Relaxed structures: HgZn3S4

Biaxial strain was applied to HgZn3S4 in the (10-10) plane. Positive strain is tensile. Indices refer to the conventional cell of the ordered crystal (P3m1). The atoms and the rest of the lattice relaxed, so that the only stress is the imposed one.

HgZn3S4 (P3m1), -2% biaxial strain in the (10-10) plane, relaxed in PBEsol (VASP):
{"group": "Cm", "cell": {"a": 6.816, "b": 3.781, "c": 12.571, "beta": 90.03}, "sites": [["Hg", "2a", 0.0013, 0, 0.5069], ["S", "2a", 0.0052, 0, 0.7038], ["S", "2a", 0.0057, 0, 0.1819], ["S", "2a", 0.3268, 0, 0.4192], ["S", "2a", 0.3273, 0, 0.9425], ["Zn", "2a", 0.3339, 0, 0.7594], ["Zn", "2a", 0.3344, 0, 0.2373], ["Zn", "2a", 0.4988, 0.5, 0.999]]}

HgZn3S4 (P3m1), -1% biaxial strain in the (10-10) plane, relaxed in PBEsol (VASP):
{"group": "Cm", "cell": {"a": 6.748, "b": 3.82, "c": 12.699, "beta": 90.02}, "sites": [["Hg", "2a", 0.0006, 0, 0.5074], ["S", "2a", 0.0026, 0, 0.7031], ["S", "2a", 0.0028, 0, 0.1814], ["S", "2a", 0.33, 0, 0.4189], ["S", "2a", 0.3304, 0, 0.9419], ["Zn", "2a", 0.3336, 0, 0.7598], ["Zn", "2a", 0.3338, 0, 0.238], ["Zn", "2a", 0.4995, 0.5, 0.9995]]}

HgZn3S4 (P3m1), +1% biaxial strain in the (10-10) plane, relaxed in PBEsol (VASP):
{"group": "Cm", "cell": {"a": 6.619, "b": 3.897, "c": 12.955, "beta": 90.01}, "sites": [["Hg", "2a", 0.0008, 0, 0.5082], ["S", "2a", 0.0025, 0, 0.7019], ["S", "2a", 0.0027, 0, 0.1804], ["S", "2a", 0.1634, 0.5, 0.4183], ["S", "2a", 0.1638, 0.5, 0.9409], ["Zn", "2a", 0.1669, 0.5, 0.7607], ["Zn", "2a", 0.1671, 0.5, 0.2392], ["Zn", "2a", 0.4995, 0.5, 0.0004]]}

HgZn3S4 (P3m1), +2% biaxial strain in the (10-10) plane, relaxed in PBEsol (VASP):
{"group": "Cm", "cell": {"a": 6.559, "b": 3.935, "c": 13.084, "beta": 90.02}, "sites": [["Hg", "2a", 0.0018, 0, 0.5084], ["S", "2a", 0.0048, 0, 0.7014], ["S", "2a", 0.0051, 0, 0.18], ["S", "2a", 0.1605, 0.5, 0.4181], ["S", "2a", 0.1611, 0.5, 0.9404], ["Zn", "2a", 0.167, 0.5, 0.7611], ["Zn", "2a", 0.1673, 0.5, 0.2398], ["Zn", "2a", 0.499, 0.5, 0.0008]]}

HgZn3S4 (P3m1), +2% biaxial strain in the (10-10) plane, other dimensions held, relaxed in PBEsol (VASP):
{"group": "Cm", "cell": {"a": 6.683, "b": 3.935, "c": 13.084, "beta": 90.0}, "sites": [["Hg", "2a", 0.0009, 0, 0.4926], ["S", "2a", 0.0023, 0, 0.2984], ["S", "2a", 0.0024, 0, 0.8194], ["S", "2a", 0.1636, 0.5, 0.5811], ["S", "2a", 0.1641, 0.5, 0.0592], ["Zn", "2a", 0.1669, 0.5, 0.7604], ["Zn", "2a", 0.1669, 0.5, 0.2394], ["Zn", "2a", 0.4996, 0.5, 0.9995]]}
